Relaxed structures from a DFT study of H on N's site in GaN (P63mc); neutral, H relaxed off the site, like an interstitial beside a vacancy

They can include metastable forms, forms that only their symmetry keeps from distorting, and reference structures, such as a clean host or a free molecule. Many lattices were held, and may come from another functional.

A supercell with the defect (36 Ga, 1 H and 35 N atoms), relaxed in r2SCAN:
72
Lattice="9.567 0 0 4.7835 8.2853 0 0 0 10.3854" pbc="T T T"
Ga 4.785 4.603 0.002
Ga 11.16 4.58 0.007
Ga 12.776 7.38 0.007
Ga 9.732 1.748 0.14
N 3.196 1.853 1.924
N 6.306 1.86 1.948
N 7.922 4.656 1.948
N 6.372 7.354 1.923
N 4.747 4.625 1.958
N 11.114 4.583 1.975
N 9.564 7.367 1.956
N 12.75 7.418 1.977
Ga 1.481 0.987 2.357
Ga 4.735 0.92 2.595
H 8.731 2.323 2.649
Ga 3.167 3.676 2.594
Ga 6.346 3.701 2.597
Ga 4.778 6.468 2.594
Ga 7.949 6.487 2.594
Ga 11.151 6.451 2.61
Ga 7.807 0.932 2.699
Ga 9.477 3.819 2.697
N 1.533 0.957 4.424
N 3.175 3.697 4.548
N 4.764 6.45 4.548
N 7.958 6.46 4.549
N 4.763 0.926 4.55
N 7.928 0.905 4.62
N 6.37 3.687 4.557
N 9.56 3.729 4.619
N 11.153 6.45 4.563
Ga 3.144 1.842 5.137
Ga 6.355 7.404 5.137
Ga 6.343 1.855 5.23
Ga 9.545 1.854 5.181
Ga 4.774 4.609 5.191
Ga 7.944 4.627 5.228
Ga 11.166 4.618 5.229
Ga 9.555 7.372 5.197
Ga 12.745 7.354 5.23
N 3.197 1.844 7.1
N 9.579 1.835 7.135
N 4.785 4.603 7.147
N 6.381 7.358 7.1
N 9.576 7.36 7.149
N 6.389 1.843 7.177
N 7.977 4.594 7.175
N 11.161 4.603 7.18
N 12.757 7.367 7.18
Ga 1.616 0.909 7.744
Ga 4.783 0.919 7.777
Ga 8 0.931 7.823
Ga 3.193 3.675 7.783
Ga 6.375 3.685 7.806
Ga 9.573 3.655 7.822
Ga 4.793 6.446 7.783
Ga 7.975 6.446 7.777
Ga 11.165 6.443 7.816
N 1.693 0.865 9.659
N 4.826 0.909 9.729
N 3.198 3.677 9.74
N 4.793 6.441 9.74
N 8.004 6.414 9.73
N 8.041 0.939 9.795
N 9.587 3.616 9.794
N 6.382 3.681 9.758
N 11.181 6.434 9.774
Ga 3.231 1.83 10.355
Ga 6.41 1.836 10.381
Ga 7.994 4.579 10.381
Ga 6.409 7.335 10.354
Ga 9.579 7.359 10.382

A supercell with the defect (96 Ga, 1 H and 95 N atoms), relaxed in r2SCAN:
192
Lattice="12.756 0 0 6.378 11.047 0 0 0 15.5782" pbc="T T T"
Ga 9.595 1.838 -0.001
Ga 7.975 4.602 -0.001
Ga 11.179 4.582 -0.001
Ga 14.347 4.577 0.008
Ga 12.763 7.356 -0.001
Ga 14.362 10.126 -0.001
Ga 17.561 10.144 0.008
Ga 12.923 1.746 0.145
N 3.216 1.844 1.92
N 6.356 1.848 1.95
N 9.55 7.379 1.95
N 7.983 10.1 1.92
N 11.166 10.123 1.945
N 9.49 1.857 1.952
N 4.76 4.61 1.955
N 7.947 4.617 1.957
N 14.303 4.572 1.976
N 11.108 4.66 1.952
N 6.359 7.38 1.955
N 12.751 7.365 1.959
N 15.937 7.368 1.957
N 14.347 10.129 1.959
N 17.542 10.182 1.976
Ga 1.501 0.974 2.356
Ga 4.768 0.915 2.586
Ga 7.921 0.921 2.6
H 11.918 2.324 2.629
Ga 3.173 3.665 2.589
Ga 6.357 3.687 2.591
Ga 9.537 3.699 2.6
Ga 4.777 6.447 2.598
Ga 14.342 6.447 2.602
Ga 7.957 6.459 2.591
Ga 11.135 6.487 2.6
Ga 6.384 9.227 2.589
Ga 9.563 9.22 2.586
Ga 12.753 9.206 2.595
Ga 15.937 9.21 2.602
Ga 10.998 0.93 2.696
Ga 12.665 3.818 2.696
N 1.534 0.957 4.423
N 4.761 0.926 4.542
N 3.177 3.693 4.545
N 6.367 3.687 4.549
N 7.964 6.452 4.549
N 6.364 9.213 4.545
N 9.552 9.224 4.542
N 7.951 0.926 4.557
N 11.117 0.907 4.618
N 9.556 3.69 4.558
N 12.747 3.729 4.618
N 4.775 6.45 4.554
N 11.147 6.462 4.557
N 14.343 6.454 4.556
N 12.748 9.212 4.552
N 15.933 9.208 4.556
Ga 3.143 1.839 5.139
Ga 7.952 10.169 5.139
Ga 6.352 1.847 5.192
Ga 9.529 1.857 5.225
Ga 12.736 1.854 5.179
Ga 4.774 4.606 5.189
Ga 7.958 4.612 5.193
Ga 11.13 4.629 5.225
Ga 14.36 4.623 5.216
Ga 6.372 7.373 5.189
Ga 9.55 7.385 5.192
Ga 12.747 7.373 5.199
Ga 15.939 7.369 5.197
Ga 11.15 10.134 5.185
Ga 14.34 10.132 5.199
Ga 17.528 10.11 5.216
N 3.17 1.841 7.112
N 6.369 1.844 7.147
N 12.746 1.846 7.139
N 4.777 4.605 7.145
N 7.965 4.606 7.15
N 6.372 7.368 7.145
N 9.559 7.37 7.147
N 7.963 10.141 7.112
N 11.157 10.128 7.14
N 9.552 1.849 7.169
N 11.147 4.611 7.169
N 14.348 4.61 7.163
N 12.751 7.366 7.154
N 15.938 7.368 7.153
N 14.346 10.129 7.154
N 17.531 10.123 7.163
Ga 1.585 0.925 7.777
Ga 4.768 0.924 7.769
Ga 7.96 0.921 7.8
Ga 11.154 0.923 7.789
Ga 3.184 3.678 7.781
Ga 6.371 3.685 7.788
Ga 9.555 3.688 7.809
Ga 12.75 3.686 7.789
Ga 4.778 6.446 7.789
Ga 7.966 6.448 7.788
Ga 14.347 6.448 7.802
Ga 11.154 6.453 7.8
Ga 6.378 9.211 7.781
Ga 9.555 9.216 7.769
Ga 12.75 9.208 7.789
Ga 15.939 9.206 7.802
N 1.599 0.919 9.733
N 4.788 0.92 9.726
N 11.165 0.921 9.744
N 3.19 3.684 9.737
N 6.38 3.684 9.743
N 12.758 3.68 9.744
N 4.784 6.445 9.745
N 7.973 6.443 9.743
N 6.379 9.206 9.737
N 9.57 9.203 9.726
N 12.761 9.204 9.744
N 7.978 0.92 9.754
N 9.57 3.682 9.762
N 11.165 6.441 9.754
N 14.353 6.443 9.756
N 15.948 9.206 9.756
Ga 3.198 1.842 10.368
Ga 6.381 1.841 10.38
Ga 9.576 1.838 10.4
Ga 12.76 1.84 10.382
Ga 4.785 4.602 10.382
Ga 7.974 4.603 10.39
Ga 11.17 4.598 10.4
Ga 14.35 4.597 10.391
Ga 6.38 7.365 10.382
Ga 9.569 7.364 10.38
Ga 12.759 7.364 10.391
Ga 15.948 7.364 10.394
Ga 7.977 10.12 10.368
Ga 11.163 10.126 10.371
Ga 14.353 10.125 10.391
Ga 17.545 10.131 10.391
N 3.214 1.842 12.316
N 6.394 1.838 12.335
N 12.777 1.828 12.334
N 4.789 4.6 12.338
N 7.98 4.598 12.345
N 6.382 7.359 12.338
N 9.577 7.351 12.335
N 12.764 7.358 12.346
N 7.984 10.103 12.316
N 11.173 10.119 12.327
N 14.36 10.121 12.346
N 9.591 1.832 12.359
N 11.18 4.585 12.359
N 14.349 4.591 12.352
N 15.948 7.362 12.351
N 17.549 10.132 12.352
Ga 1.626 0.902 12.937
Ga 4.8 0.913 12.966
Ga 7.987 0.917 12.982
Ga 11.197 0.926 13.018
Ga 12.769 3.647 13.018
Ga 3.196 3.676 12.976
Ga 6.383 3.678 12.98
Ga 9.575 3.677 12.989
Ga 4.789 6.44 12.982
Ga 7.978 6.441 12.98
Ga 11.171 6.432 12.982
Ga 14.355 6.433 12.99
Ga 6.386 9.202 12.976
Ga 9.581 9.194 12.966
Ga 12.764 9.2 12.98
Ga 15.956 9.206 12.99
N 1.692 0.865 14.853
N 4.825 0.908 14.917
N 7.998 0.918 14.937
N 3.196 3.679 14.933
N 6.383 3.681 14.937
N 9.573 3.68 14.946
N 4.79 6.442 14.938
N 7.977 6.442 14.937
N 11.177 6.425 14.937
N 6.385 9.203 14.933
N 9.6 9.178 14.917
N 12.775 9.196 14.936
N 11.228 0.941 14.991
N 12.772 3.616 14.991
N 14.358 6.427 14.951
N 15.964 9.209 14.951
Ga 3.232 1.829 15.543
Ga 8.006 10.097 15.543
Ga 6.399 1.838 15.572
Ga 4.786 4.6 15.575
Ga 9.581 7.349 15.572
Ga 6.382 7.365 15.575
Ga 15.952 7.362 15.575
Ga 11.177 10.118 15.566

A supercell with the defect (36 Ga, 1 H and 35 N atoms), relaxed in HSE06 with r2SCAN's correction to the forces for the k-mesh:
72
Lattice="9.5511 0 0 4.7755 8.2715 0 0 0 10.3603" pbc="T T T"
Ga 11.144 4.574 0.002
Ga 12.758 7.369 0.002
Ga 9.715 1.749 0.127
N 3.19 1.847 1.916
N 6.294 1.851 1.94
N 7.908 4.645 1.94
N 6.36 7.337 1.915
N 9.546 7.351 1.949
N 4.739 4.613 1.951
N 11.094 4.572 1.968
N 12.727 7.4 1.968
Ga 1.484 0.978 2.349
Ga 4.725 0.916 2.583
H 8.708 2.32 2.636
Ga 3.16 3.667 2.583
Ga 6.336 3.69 2.586
Ga 11.13 6.437 2.598
Ga 4.769 6.453 2.583
Ga 7.934 6.473 2.583
Ga 7.787 0.922 2.688
Ga 9.461 3.816 2.686
N 1.534 0.957 4.412
N 4.758 0.926 4.536
N 3.173 3.692 4.534
N 6.363 3.682 4.543
N 4.76 6.441 4.534
N 11.138 6.44 4.548
N 7.948 6.451 4.535
N 7.918 0.904 4.604
N 9.547 3.724 4.603
Ga 3.142 1.841 5.121
Ga 6.347 7.392 5.121
Ga 6.335 1.853 5.213
Ga 9.531 1.853 5.162
Ga 4.769 4.603 5.173
Ga 7.933 4.621 5.211
Ga 11.149 4.612 5.212
Ga 12.727 7.344 5.212
Ga 9.542 7.361 5.179
N 3.189 1.838 7.08
N 9.559 1.83 7.114
N 4.775 4.592 7.126
N 6.367 7.343 7.081
N 9.557 7.345 7.129
N 6.374 1.837 7.156
N 7.96 4.584 7.155
N 11.14 4.593 7.159
N 12.733 7.351 7.159
Ga 1.61 0.905 7.721
Ga 4.773 0.915 7.754
Ga 7.984 0.926 7.798
Ga 9.554 3.648 7.797
Ga 3.186 3.666 7.76
Ga 6.362 3.676 7.782
Ga 4.782 6.432 7.76
Ga 7.959 6.433 7.754
Ga 11.144 6.43 7.793
N 1.692 0.866 9.632
N 4.819 0.909 9.703
N 3.195 3.673 9.714
N 6.374 3.676 9.731
N 4.788 6.431 9.714
N 7.993 6.407 9.703
N 11.165 6.425 9.747
N 8.028 0.939 9.767
N 9.572 3.615 9.766
Ga 3.226 1.829 10.325
Ga 6.4 7.326 10.324
Ga 6.4 1.835 10.351
Ga 4.779 4.597 10.358
Ga 7.981 4.574 10.351
Ga 9.565 7.348 10.352

A supercell with the defect (36 Ga, 1 H and 35 N atoms), relaxed in PBEsol with r2SCAN's correction to the forces for the k-mesh:
72
Lattice="9.5416 0 0 4.7708 8.2633 0 0 0 10.3637" pbc="T T T"
Ga 11.133 4.569 0.002
Ga 12.745 7.36 0.002
Ga 9.703 1.745 0.14
N 3.181 1.844 1.917
N 6.288 1.85 1.937
N 7.899 4.642 1.938
N 6.351 7.332 1.916
N 9.536 7.344 1.947
N 4.734 4.607 1.95
N 11.085 4.568 1.965
N 12.714 7.389 1.965
Ga 1.469 0.982 2.352
Ga 4.719 0.915 2.586
H 8.708 2.316 2.644
Ga 3.157 3.664 2.585
Ga 6.331 3.687 2.588
Ga 4.764 6.445 2.585
Ga 11.117 6.43 2.601
Ga 7.925 6.468 2.585
Ga 7.785 0.917 2.684
Ga 9.454 3.811 2.686
N 1.532 0.957 4.409
N 4.754 0.926 4.536
N 3.17 3.69 4.534
N 6.358 3.679 4.543
N 4.755 6.434 4.534
N 7.941 6.445 4.535
N 11.127 6.435 4.549
N 7.912 0.903 4.603
N 9.539 3.723 4.605
Ga 3.138 1.84 5.122
Ga 6.341 7.387 5.122
Ga 6.33 1.852 5.214
Ga 9.522 1.853 5.165
Ga 4.765 4.598 5.176
Ga 7.927 4.618 5.214
Ga 11.14 4.609 5.217
Ga 12.715 7.336 5.215
Ga 9.533 7.355 5.182
N 3.185 1.836 7.081
N 9.55 1.827 7.115
N 4.77 4.587 7.127
N 6.36 7.335 7.08
N 9.547 7.338 7.129
N 6.369 1.834 7.157
N 7.953 4.579 7.157
N 11.128 4.587 7.162
N 12.72 7.344 7.161
Ga 1.607 0.904 7.726
Ga 4.767 0.914 7.757
Ga 7.976 0.925 7.803
Ga 9.544 3.642 7.803
Ga 3.182 3.662 7.764
Ga 6.355 3.672 7.785
Ga 4.778 6.425 7.763
Ga 7.95 6.427 7.757
Ga 11.132 6.424 7.796
N 1.688 0.866 9.637
N 4.814 0.909 9.704
N 3.193 3.669 9.716
N 6.369 3.673 9.733
N 4.783 6.424 9.715
N 7.985 6.401 9.705
N 11.153 6.419 9.748
N 8.021 0.938 9.77
N 9.563 3.607 9.77
Ga 3.223 1.828 10.331
Ga 6.393 7.319 10.331
Ga 6.394 1.833 10.354
Ga 4.776 4.592 10.362
Ga 7.975 4.57 10.355
Ga 9.555 7.342 10.356
